Relaxed structures: Be5Hf

One point defect at a time was put into Be5Hf: Be vacancy (8-fold site); Be-on-Hf antisite. The perfect cell has 54 atoms. Its lattice was held, and the atoms relaxed.

A neutral Be vacancy (8-fold site) in Be5Hf (P6/mmm), 54-atom cell, relaxed in PBE (VASP):
{"group": "Cmmm", "cell": {"a": 7.838, "b": 13.576, "c": 10.311}, "sites": [["Be", "4e", 0.25, 0.25, 0], ["Be", "4h", 0.1657, 0, 0.5], ["Be", "4i", 0, 0.3342, 0], ["Be", "4k", 0, 0, 0.3306], ["Be", "8m", 0.25, 0.25, 0.3335], ["Be", "8n", 0, 0.3335, 0.3328], ["Be", "8o", 0.1646, 0, 0.1644], ["Be", "8p", 0.2426, 0.4168, 0], ["Be", "8q", 0.1654, 0.3337, 0.5], ["Be", "16r", 0.1677, 0.3344, 0.1662], ["Be", "16r", 0.2488, 0.417, 0.3337], ["Hf", "2c", 0, 0.5, 0.5], ["Hf", "4j", 0, 0.1668, 0.5], ["Hf", "4l", 0, 0.5, 0.1645], ["Hf", "8n", 0, 0.1678, 0.1686]]}

A neutral Be-on-Hf antisite in Be5Hf (P6/mmm), 54-atom cell, relaxed in PBE (VASP):
{"group": "P6mm", "cell": {"a": 7.838, "c": 10.311}, "sites": [["Be", "1a", 0, 0, 0.9229], ["Be", "3c", 0, 0.5, 0.1631], ["Be", "3c", 0, 0.5, 0.5011], ["Be", "3c", 0, 0.5, 0.841], ["Be", "6d", 0, 0.3032, 0.0034], ["Be", "6d", 0, 0.3366, 0.3345], ["Be", "6d", 0, 0.3377, 0.6679], ["Be", "6e", 0.1665, 0.3329, 0.5011], ["Be", "6e", 0.168, 0.3361, 0.8324], ["Be", "6e", 0.1725, 0.3451, 0.1729], ["Hf", "1a", 0, 0, 0.3261], ["Hf", "1a", 0, 0, 0.6575], ["Hf", "2b", "1/3", "2/3", 0.003], ["Hf", "2b", "1/3", "2/3", 0.3393], ["Hf", "2b", "1/3", "2/3", 0.6666]]}
